Relaxed structures: Ge2N2O

In Ge2N2O, a fraction x of the O atoms was replaced by S. Every composition used one cell of 10 atoms with 2 of these sites, and the atoms and the lattice relaxed.

Ge4N4SO (Cm), relaxed in HSE06 (VASP):
{"group": "Cm", "cell": {"a": 5.752, "b": 9.91, "c": 5.107, "beta": 90.7}, "sites": [["Ge", "4b", 0.1646, 0.1698, 0.5021], ["Ge", "4b", 0.3569, 0.3139, 0.9979], ["N", "4b", 0.1466, 0.1963, 0.1497], ["N", "4b", 0.3959, 0.2709, 0.6545], ["O", "2a", 0.1987, 0, 0.5932], ["S", "2a", 0.1735, 0.5, 0.1006]]}

Ge4N4SO (Cm), relaxed in PBEsol (Quantum ESPRESSO):
{"group": "Cm", "cell": {"a": 5.754, "b": 9.91, "c": 5.109, "beta": 90.75}, "sites": [["Ge", "4b", 0.1654, 0.1688, 0.5006], ["Ge", "4b", 0.3548, 0.3155, 0.9971], ["N", "4b", 0.1477, 0.1933, 0.146], ["N", "4b", 0.3941, 0.2737, 0.6517], ["O", "2a", 0.2085, 0, 0.6025], ["S", "2a", 0.1674, 0.5, 0.1088]]}

Ge4N4SO (Cm), relaxed in r2SCAN (VASP):
{"group": "Cm", "cell": {"a": 5.757, "b": 9.922, "c": 5.11, "beta": 90.68}, "sites": [["Ge", "4b", 0.1651, 0.1694, 0.5015], ["Ge", "4b", 0.356, 0.3148, 0.9978], ["N", "4b", 0.1478, 0.1941, 0.1475], ["N", "4b", 0.3949, 0.2723, 0.6531], ["O", "2a", 0.2022, 0, 0.5987], ["S", "2a", 0.17, 0.5, 0.1036]]}

Ge2N2S (Cmc21), relaxed in HSE06 (VASP):
{"group": "Cmc2_1", "cell": {"a": 10.658, "b": 5.79, "c": 5.119}, "sites": [["Ge", "8b", 0.1814, 0.1517, 0.4913], ["N", "8b", 0.2145, 0.1292, 0.1427], ["S", "4a", 0, 0.2874, 0.633]]}

Ge2N2S (Cmc21), relaxed in PBEsol (Quantum ESPRESSO):
{"group": "Cmc2_1", "cell": {"a": 10.651, "b": 5.786, "c": 5.119}, "sites": [["Ge", "8b", 0.1797, 0.1531, 0.4902], ["N", "8b", 0.2119, 0.1309, 0.1394], ["S", "4a", 0, 0.2926, 0.6419]]}

Ge2N2S (Cmc21), relaxed in r2SCAN (VASP):
{"group": "Cmc2_1", "cell": {"a": 10.669, "b": 5.791, "c": 5.128}, "sites": [["Ge", "8b", 0.1806, 0.1524, 0.4909], ["N", "8b", 0.2129, 0.1305, 0.1412], ["S", "4a", 0, 0.2892, 0.6367]]}

Ge2N2S (Cmc21), relaxed in LDA (GPAW):
{"group": "Cmc2_1", "cell": {"a": 10.571, "b": 5.74, "c": 5.09}, "sites": [["Ge", "8b", 0.1788, 0.1543, 0.49], ["N", "8b", 0.2097, 0.1326, 0.1373], ["S", "4a", 0, 0.2969, 0.6464]]}
